Relaxed structures: Ga5P2As2Sb

Films of Ga5P2As2Sb with (100) faces were cut to different thicknesses. Each has the bulk's composition, and bare surfaces. Indices refer to the conventional cell of the ordered crystal (I-4m2). The in-plane lattice was held at the bulk's, and all atoms relaxed.

Ga5P2As2Sb (I-4m2), relaxed in PBEsol (VASP):
{"group": "I-4m2", "cell": {"a": 4.008, "c": 28.229}, "sites": [["As", "4f", 0, 0.5, 0.6426], ["Ga", "2b", 0, 0, 0.5], ["Ga", "4e", 0, 0, 0.0925], ["Ga", "4e", 0, 0, 0.3075], ["P", "4f", 0, 0.5, 0.0463], ["Sb", "2c", 0, 0.5, 0.25]]}

The (100) surface of Ga5P2As2Sb (I-4m2), 4.0 Å film, relaxed in PBEsol (VASP):
20
Lattice="4.0081 0 0 0 28.2292 0 0 0 15.0041" pbc="T T F"
Sb 0 6.751 5.631
As 0 18.463 6.127
As 0 23.395 6.274
P 0 1.425 6.663
P 0 12.369 6.909
Ga 2.004 5.786 6.96
Ga 2.004 17.378 6.991
Ga 2.004 0.373 7.261
Ga 2.004 22.618 7.436
Ga 0 25.53 7.356
Ga 0 8.503 7.568
Ga 2.004 11.415 7.648
Ga 0 14.487 7.743
Ga 0 3.264 8.013
Ga 0 19.901 8.044
P 2.004 26.484 8.095
P 2.004 15.539 8.341
As 2.004 9.281 8.73
As 2.004 4.348 8.877
Sb 2.004 20.866 9.373

The (100) surface of Ga5P2As2Sb (I-4m2), 6.0 Å film, relaxed in PBEsol (VASP):
30
Lattice="4.0081 0 0 0 28.2292 0 0 0 17.0081" pbc="T T F"
Sb 0 7.135 6.062
As 0 18.119 6.239
As 0 24.302 6.259
P 0 1.379 6.363
P 0 12.753 6.369
Ga 2.004 0.259 6.922
Ga 2.004 5.721 6.869
Ga 2.004 11.629 6.903
Ga 2.004 16.904 6.926
Ga 2.004 23.076 6.877
Ga 0 2.43 8.504
As 2.004 3.924 8.504
Ga 0 8.282 8.504
As 2.004 9.762 8.504
Ga 0 13.825 8.504
P 2.004 15.182 8.504
Ga 0 19.074 8.504
Sb 2.004 20.973 8.504
Ga 0 25.396 8.504
P 2.004 26.746 8.504
Ga 2.004 0.259 10.086
Ga 2.004 5.721 10.139
Ga 2.004 11.629 10.105
Ga 2.004 16.904 10.082
Ga 2.004 23.076 10.131
P 0 1.379 10.645
P 0 12.753 10.639
As 0 24.302 10.749
As 0 18.119 10.769
Sb 0 7.135 10.946

The (100) surface of Ga5P2As2Sb (I-4m2), 8.0 Å film, relaxed in PBEsol (VASP):
40
Lattice="4.0081 0 0 0 28.2292 0 0 0 19.0122" pbc="T T F"
Sb 0 7.047 6.138
As 0 18.065 6.06
As 0 24.407 6.179
P 0 12.728 6.386
P 0 1.401 6.504
Ga 2.004 23.166 6.776
Ga 2.004 16.954 6.883
Ga 2.004 11.651 7.021
Ga 2.004 0.313 7.123
Ga 2.004 5.757 7.114
Ga 0 19.408 8.124
Sb 2.004 21.054 8.31
Ga 0 8.385 8.445
Ga 0 13.97 8.393
Ga 0 25.447 8.419
P 2.004 15.287 8.504
Ga 0 2.57 8.554
As 2.004 9.82 8.605
P 2.004 26.757 8.614
As 2.004 3.991 8.762
As 0 18.105 10.25
P 0 12.643 10.398
As 0 23.934 10.407
P 0 1.172 10.508
Ga 2.004 16.685 10.458
Ga 2.004 11.333 10.594
Ga 2.004 22.499 10.567
Ga 2.004 28.084 10.619
Sb 0 6.94 10.702
Ga 2.004 5.293 10.888
Ga 0 14.427 11.89
Ga 0 19.872 11.898
Ga 0 25.765 11.991
Ga 0 2.839 12.129
Ga 0 9.052 12.236
P 2.004 15.515 12.508
P 2.004 26.843 12.627
As 2.004 10.292 12.833
Sb 2.004 21.161 12.874
As 2.004 3.951 12.952
